Crystal record: LaRuSi2 (Cmcm)

LaRuSi2 was built from LaFeSi2 (Cmcm) by replacing Fe by Ru.

The geometry is from PBEsol (420 eV cutoff) under symmetry constraints. Single-point runs followed with the hybrid HSE06. Values from the machine-learned potential SevenNet-l3i5 and r2SCAN follow a separate relaxation.

Computing times, on virtual CPUs of a shared AMD EPYC server
Method | k-points | One run
PBEsol | 10×9×9 | 72 s on 1 CPU
r2SCAN | 10×9×9 | 60 s on 1 CPU
HSE06 | 8×7×7 | 45 s on 8 CPUs
HISS | 8×7×7 | 71 s on 8 CPUs
SevenNet-l3i5 | n/a | under 1 s on 1 CPU
One run is the wall time to compute the 8-atom cell from scratch, at fixed geometry with those k-points, plus any analysis of its bands, orbitals and charges, which differs between methods.

HSE06 tends to make a metal's bands too wide and its moments too large, so a GGA is often nearer to measurement. The density of states is a broadened average over interpolated bands, and can be 20% or more from the value at the Fermi level itself.

Property | Method and value
Formation energy (eV/atom) | PBEsol gives −0.855, SevenNet-l3i5 gives −0.829, r2SCAN gives −0.878
Volume per atom (Å³) | PBEsol gives 18.68, SevenNet-l3i5 gives 19.64, r2SCAN gives 19.21
Bulk modulus (GPa) | PBEsol gives 123, SevenNet-l3i5 gives 101, r2SCAN gives 116
Density of states at E_F (states/eV per atom) | PBEsol gives 0.46, HSE06 gives 0.32, r2SCAN gives 0.40
Shear modulus (GPa) | PBEsol gives 71, SevenNet-l3i5 gives 39, r2SCAN gives 71
Debye temperature from elasticity (K) | PBEsol gives 409, SevenNet-l3i5 gives 308, r2SCAN gives 410

It has no band gap in PBEsol. It has none in HSE06 or HISS either.

At 0 K, PBEsol finds no imaginary vibration at the zone centre.

The crystal is orthorhombic (Cmcm). Its primitive cell in extended XYZ format, in Å:
8
Lattice="0 0 -4.1439 -4.2699 0 0 -2.135 8.445 0" pbc="T T T"
Si -4.27 5.309 -3.108
Si -2.135 3.136 -1.036
Si -4.27 7.83 -3.108
Si -2.135 0.615 -1.036
Ru -2.135 4.234 -3.108
Ru -4.27 4.211 -1.036
La -4.27 1.769 -3.108
La -2.135 6.676 -1.036